Magnetic moments of Rb4CoGe2O7 (P-1)

The starting structure is that of Cs4CuSi2O7 (P-1), with Cu replaced by Co, Si replaced by Ge, and Cs replaced by Rb.

VASP relaxed the atoms and the lattice in PBE+U, with PBE PAW potentials (O, Co, Ge_d, Rb_sv), a 520 eV cutoff, Gaussian smearing of 0.05 eV, U = 3.32 eV on Co d and 4×4×4 k-points along the computed cell's own vectors. r2SCAN was run once at that geometry, with no U, from the same starting spins. The spins are collinear and spin–orbit coupling is left out, so no moment has an orbital part. An atom's moment is the part within a sphere round it, so the atoms' moments needn't add up to the cell's. In a test, such moments on V to Ni lay typically 0.2 to 0.4 μB from measured ordered moments. In a test, a search of spin orders like the one below ended with antiparallel spins for three in four known antiferromagnets, and with parallel ones for seven in eight ferromagnets.

Computing times, on virtual CPUs of a shared server
Method | k-points | Work | Runs | Total CPU time
PBE+U (VASP) | 4×4×4 | 1 cell of 14 atoms, relaxed | 9 | 8 h
r2SCAN (VASP) | 4×4×4 | 1 cell of 14 atoms, fixed geometry | 1 | 53 min
A total includes any relaxation, mostly from another method's geometry, and further runs for band edges, spin states, other properties or references, whose cells and meshes can differ.

The PBE+U formation energy is against the pure elements, each relaxed by the same method but with no U on Co. It includes the fitted corrections of Wang et al. (2021) that the Materials Project uses: −0.687 eV for each O and −1.638 eV for each Co. In a test on known compounds, such values lay typically 0.05 eV per atom from measured enthalpies, and over 0.18 in one case of ten. It doesn't show whether the crystal is stable against other compounds.

Net spin moment of the 14-atom cell: PBE+U gives 3.00 μB, r2SCAN gives 3.00 μB
Formation energy: PBE+U gives −1.941 eV/atom
Volume: PBE+U gives 20.91 Å³ per atom

In PBE+U the state given has parallel spins, and a gap at the computed k-points. Its spins started with sizes of 4 μB on Co. The crystal was first relaxed from a start with parallel spins, and two other patterns of signs were then tried at that geometry. The first state is the one given. The nearest other had antiparallel spins that cancel, and lay within 1 meV per atom of Co of it, above or below. So small a difference leaves the true order open. The relaxation kept the symmetry of the atoms and their starting spins. Any distortions of under 0.02 Å were then averaged out.

The crystal is triclinic, P-1 (No. 2), with a = 6.502 Å, b = 7.352 Å, c = 7.431 Å, α = 114.4°, β = 99.1°, γ = 107.1°. These and the sites are of the conventional cell, and the computed one has 14 atoms.

Element | Site | Position | Spin moment in PBE+U (μB) | Spin moment in r2SCAN (μB)
O | 2i | 0.4922, 0.2507, 0.2406 | 0.07 | 0.08
O | 2i | 0.2130, 0.8398, 0.2366 | 0.00 | 0.00
O | 2i | 0.1931, 0.2804, 0.4493 | 0.06 | 0.08
O | 1a | 0, 0, 0 | 0.00 | 0.00
Co | 1h | 1/2, 1/2, 1/2 | 2.67 | 2.63
Ge | 2i | 0.2251, 0.0755, 0.2284 | 0.00 | 0.00
Rb | 2i | 0.0674, 0.5478, 0.7801 | 0.00 | 0.00
Rb | 2i | 0.3131, 0.0702, 0.7149 | 0.00 | 0.00